Relaxed structures: Sc2InAl2N5

The Al and Sc atoms of Sc2InAl2N5 were arranged in different patterns on the sites that they share. All patterns used one cell of 20 atoms with 8 of these sites, and the atoms and the lattice relaxed.

Sc2InAl2N5 (Imm2), Imm2 order with 37% unlike pairs, relaxed in r2SCAN (VASP):
{"group": "Imm2", "cell": {"a": 3.064, "b": 4.439, "c": 15.41}, "sites": [["Al", "2a", 0, 0, 0.2016], ["Al", "2a", 0, 0, 0.7958], ["In", "2a", 0, 0, 0.3962], ["N", "2b", 0, 0.5, 0.0057], ["N", "2b", 0, 0.5, 0.2089], ["N", "2b", 0, 0.5, 0.3901], ["N", "2b", 0, 0.5, 0.6062], ["N", "2b", 0, 0.5, 0.7867], ["Sc", "2a", 0, 0, 0.0011], ["Sc", "2a", 0, 0, 0.6075]]}

Sc2InAl2N5 (Imm2), Imm2 order with 37% unlike pairs, relaxed in PBEsol (Quantum ESPRESSO):
{"group": "Imm2", "cell": {"a": 3.059, "b": 4.411, "c": 15.343}, "sites": [["Al", "2a", 0, 0, 0.2008], ["Al", "2a", 0, 0, 0.796], ["In", "2a", 0, 0, 0.397], ["N", "2b", 0, 0.5, 0.0069], ["N", "2b", 0, 0.5, 0.2081], ["N", "2b", 0, 0.5, 0.3907], ["N", "2b", 0, 0.5, 0.605], ["N", "2b", 0, 0.5, 0.7868], ["Sc", "2a", 0, 0, 0.0014], ["Sc", "2a", 0, 0, 0.6073]]}

Sc2InAl2N5 (Imm2), Imm2 order with 37% unlike pairs, relaxed in PW91 (VASP):
{"group": "Imm2", "cell": {"a": 3.084, "b": 4.464, "c": 15.488}, "sites": [["Al", "2a", 0, 0, 0.2013], ["Al", "2a", 0, 0, 0.7958], ["In", "2a", 0, 0, 0.3967], ["N", "2b", 0, 0.5, 0.0067], ["N", "2b", 0, 0.5, 0.2085], ["N", "2b", 0, 0.5, 0.3903], ["N", "2b", 0, 0.5, 0.6055], ["N", "2b", 0, 0.5, 0.7863], ["Sc", "2a", 0, 0, 0.0016], ["Sc", "2a", 0, 0, 0.6075]]}

Sc2InAl2N5 (Imm2), Imm2 order with 68% unlike pairs, relaxed in r2SCAN (VASP):
{"group": "Imm2", "cell": {"a": 3.076, "b": 4.436, "c": 15.436}, "sites": [["Al", "2a", 0, 0, 0.6], ["Al", "2a", 0, 0, 0.7928], ["In", "2a", 0, 0, 0.3977], ["N", "2b", 0, 0.5, 0.0122], ["N", "2b", 0, 0.5, 0.197], ["N", "2b", 0, 0.5, 0.385], ["N", "2b", 0, 0.5, 0.5952], ["N", "2b", 0, 0.5, 0.7939], ["Sc", "2a", 0, 0, 0.1969], ["Sc", "2a", 0, 0, 0.9978]]}

Sc2InAl2N5 (Imm2), Imm2 order with 68% unlike pairs, relaxed in PBEsol (Quantum ESPRESSO):
{"group": "Imm2", "cell": {"a": 3.066, "b": 4.413, "c": 15.37}, "sites": [["Al", "2a", 0, 0, 0.6002], ["Al", "2a", 0, 0, 0.7925], ["In", "2a", 0, 0, 0.398], ["N", "2b", 0, 0.5, 0.0123], ["N", "2b", 0, 0.5, 0.1971], ["N", "2b", 0, 0.5, 0.3856], ["N", "2b", 0, 0.5, 0.5952], ["N", "2b", 0, 0.5, 0.7932], ["Sc", "2a", 0, 0, 0.1967], ["Sc", "2a", 0, 0, 0.9976]]}

Sc2InAl2N5 (C2/c), unstable to distortion according to a learned potential, relaxed in PBEsol (Quantum ESPRESSO):
{"group": "C2/c", "cell": {"a": 5.303, "b": 15.541, "c": 5.32, "beta": 108.81}, "sites": [["Al", "4e", 0, 0.0475, 0.25], ["Al", "4e", 0, 0.1404, 0.75], ["In", "4e", 0, 0.2492, 0.25], ["N", "4c", 0.25, 0.25, 0], ["N", "8f", 0.2311, 0.1407, 0.5029], ["N", "8f", 0.2316, 0.0502, 0.9954], ["Sc", "4e", 0, 0.3497, 0.75], ["Sc", "4e", 0, 0.4517, 0.25]]}

Sc2InAl2N5 (C2/m), relaxed in r2SCAN (VASP):
{"group": "C2/m", "cell": {"a": 5.354, "b": 15.521, "c": 5.333, "beta": 109.44}, "sites": [["Al", "4g", 0, 0.1049, 0], ["Al", "4g", 0, 0.2971, 0], ["In", "2b", 0, 0.5, 0], ["In", "2c", 0, 0, 0.5], ["N", "4i", 0.2297, 0, 0.2364], ["N", "8j", 0.2436, 0.1992, 0.2294], ["N", "8j", 0.2487, 0.391, 0.2319], ["Sc", "4h", 0, 0.2013, 0.5], ["Sc", "4h", 0, 0.398, 0.5]]}

Sc2InAl2N5 (C2/m), relaxed in PBEsol (Quantum ESPRESSO):
{"group": "C2/m", "cell": {"a": 5.339, "b": 15.464, "c": 5.307, "beta": 109.5}, "sites": [["Al", "4g", 0, 0.1044, 0], ["Al", "4g", 0, 0.2968, 0], ["In", "2b", 0, 0.5, 0], ["In", "2c", 0, 0, 0.5], ["N", "4i", 0.23, 0, 0.2365], ["N", "8j", 0.2445, 0.1992, 0.2319], ["N", "8j", 0.2485, 0.3907, 0.2332], ["Sc", "4h", 0, 0.2013, 0.5], ["Sc", "4h", 0, 0.3979, 0.5]]}

Sc2InAl2N5 (C2/m), relaxed in PW91 (VASP):
{"group": "C2/m", "cell": {"a": 5.387, "b": 15.615, "c": 5.36, "beta": 109.47}, "sites": [["Al", "4g", 0, 0.1049, 0], ["Al", "4g", 0, 0.2969, 0], ["In", "2b", 0, 0.5, 0], ["In", "2c", 0, 0, 0.5], ["N", "4i", 0.2297, 0, 0.2366], ["N", "8j", 0.2439, 0.1992, 0.2307], ["N", "8j", 0.2484, 0.3905, 0.2322], ["Sc", "4h", 0, 0.2013, 0.5], ["Sc", "4h", 0, 0.3978, 0.5]]}
